Magnetic moments of CaMn4O7 (C2/c)

The starting structure is that of CaAl4O7 (C2/c), with Al replaced by Mn.

VASP relaxed the atoms and the lattice in PBE+U, with PBE PAW potentials (O, Ca_pv, Mn_pv), a 520 eV cutoff, Gaussian smearing of 0.05 eV, U = 3.9 eV on Mn d and 3×3×5 k-points along the computed cell's own vectors. r2SCAN was run once at that geometry, with no U, from the same starting spins. The spins are collinear and spin–orbit coupling is left out, so no moment has an orbital part. An atom's moment is the part within a sphere round it, so the atoms' moments needn't add up to the cell's. In a test, such moments on V to Ni lay typically 0.2 to 0.4 μB from measured ordered moments. In a test, a search of spin orders like the one below ended with antiparallel spins for three in four known antiferromagnets, and with parallel ones for seven in eight ferromagnets.

Computing times, on virtual CPUs of a shared server
Method | k-points | Work | Runs | Total CPU time
PBE+U (VASP) | 3×3×5 | 1 cell of 24 atoms, relaxed | 8 | 4.9 h
r2SCAN (VASP) | 3×3×5 | 1 cell of 24 atoms, fixed geometry | 1 | 60 min
A total includes any relaxation, mostly from another method's geometry, and further runs for band edges, spin states, other properties or references, whose cells and meshes can differ.

A machine-learned potential finds that the relaxed structure, once disturbed, distorts and gains about 51 meV per atom or more. In a metal, r2SCAN tends to overstate moments. The PBE+U formation energy is against the pure elements, each relaxed by the same method but with no U on Mn. It includes the fitted corrections of Wang et al. (2021) that the Materials Project uses: −0.687 eV for each O and −1.668 eV for each Mn. In a test on known compounds, such values lay typically 0.05 eV per atom from measured enthalpies, and over 0.18 in one case of ten. It doesn't show whether the crystal is stable against other compounds.

Net spin moment of the 24-atom cell: PBE+U gives 32.00 μB, r2SCAN gives 31.99 μB
Formation energy: PBE+U gives −2.098 eV/atom
Volume: PBE+U gives 15.02 Å³ per atom

In PBE+U the state given has parallel spins, and no gap or one of under 0.1 eV. Its spins started with sizes of 5 μB on Mn. The crystal was first relaxed from a start with parallel spins, and two other patterns of signs were then tried at that geometry. The first state is the one given. The nearest other had antiparallel spins that cancel, and lay 68 meV per atom of Mn above it. An order that wasn't tried may lie lower. The relaxation kept the symmetry of the atoms and their starting spins. Any distortions of under 0.02 Å were then averaged out.

The crystal is monoclinic (C2/c). Its 24-atom cell in JSON:
{"lattice_angstrom": [[7.0792, -5.0216, -0.169], [7.0792, 5.0216, -0.169], [-1.8402, 0.0, 5.1134]], "species": ["O", "O", "O", "O", "O", "O", "O", "O", "O", "O", "O", "O", "O", "O", "Ca", "Ca", "Mn", "Mn", "Mn", "Mn", "Mn", "Mn", "Mn", "Mn"], "fractional": [[0.6287, 0.7424, 0.9842], [0.2576, 0.3713, 0.5158], [0.3713, 0.2576, 0.0158], [0.7424, 0.6287, 0.4842], [0.346, 0.8668, 0.6067], [0.1332, 0.654, 0.8933], [0.654, 0.1332, 0.3933], [0.8668, 0.346, 0.1067], [0.1537, 0.0714, 0.056], [0.9286, 0.8463, 0.444], [0.4573, 0.5427, 0.25], [0.5427, 0.4573, 0.75], [0.0714, 0.1537, 0.556], [0.8463, 0.9286, 0.944], [0.8753, 0.1247, 0.75], [0.1247, 0.8753, 0.25], [0.5316, 0.6739, 0.615], [0.3261, 0.4684, 0.885], [0.4684, 0.3261, 0.385], [0.6739, 0.5316, 0.115], [0.2772, 0.0744, 0.8294], [0.9256, 0.7228, 0.6706], [0.7228, 0.9256, 0.1706], [0.0744, 0.2772, 0.3294]]}

Spin moments in μB, in the same order of atoms:
PBE+U: −0.09 −0.09 −0.09 −0.09 −0.08 −0.08 −0.08 −0.08 −0.05 −0.05 −0.01 −0.01 −0.05 −0.05 0.02 0.02 3.99 3.99 3.99 3.99 3.92 3.92 3.92 3.92
r2SCAN: −0.01 −0.01 −0.01 −0.01 0.00 0.00 0.00 0.00 0.02 0.02 0.08 0.08 0.02 0.02 0.03 0.03 3.85 3.85 3.85 3.85 3.72 3.72 3.72 3.72